Relaxed structures: GaP

In GaP at 12 GPa, every Ga atom was replaced by Al or In. Each began in the structure of GaP, and the atoms and the lattice relaxed at 12 GPa within its symmetry.

AlP (R-3m), at 12 GPa, relaxed in LDA (VASP):
{"group": "R-3m", "cell": {"a": 3.671, "c": 18.918}, "sites": [["Al", "6c", 0, 0, 0.435], ["P", "6c", 0, 0, 0.0567]]}

InP (R-3m), at 12 GPa, relaxed in LDA (VASP):
{"group": "R-3m", "cell": {"a": 3.9, "c": 19.78}, "sites": [["In", "6c", 0, 0, 0.434], ["P", "6c", 0, 0, 0.0537]]}
